Relaxed structures: FeBr2

In FeBr2, every Fe atom was replaced by Mg, Cr, Co or Ni. Each began in the structure of FeBr2, and the atoms and the lattice relaxed within its symmetry.

MgBr2 (P-3m1), relaxed in rev-vdW-DF2 (VASP):
{"group": "P-3m1", "cell": {"a": 3.838, "c": 6.254}, "sites": [["Br", "2d", "1/3", "2/3", 0.2412], ["Mg", "1a", 0, 0, 0]]}

CrBr2 (P-3m1), spin-polarized, unstable to distortion according to a learned potential, relaxed in rev-vdW-DF2 (VASP):
{"group": "P-3m1", "cell": {"a": 3.787, "c": 6.076}, "sites": [["Br", "2d", "1/3", "2/3", 0.2449], ["Cr", "1a", 0, 0, 0]]}

CoBr2 (P-3m1), spin-polarized, relaxed in rev-vdW-DF2 (VASP):
{"group": "P-3m1", "cell": {"a": 3.68, "c": 6.066}, "sites": [["Br", "2d", "1/3", "2/3", 0.2369], ["Co", "1a", 0, 0, 0]]}

NiBr2 (P-3m1), spin-polarized, relaxed in rev-vdW-DF2 (VASP):
{"group": "P-3m1", "cell": {"a": 3.65, "c": 6.029}, "sites": [["Br", "2d", "1/3", "2/3", 0.2332], ["Ni", "1a", 0, 0, 0]]}

CoBr2 (P-3m1), held on the lattice of FeBr2, spin-polarized, relaxed in rev-vdW-DF2 (VASP):
{"group": "P-3m1", "cell": {"a": 3.676, "c": 6.224}, "sites": [["Br", "2d", "1/3", "2/3", 0.2322], ["Co", "1a", 0, 0, 0]]}
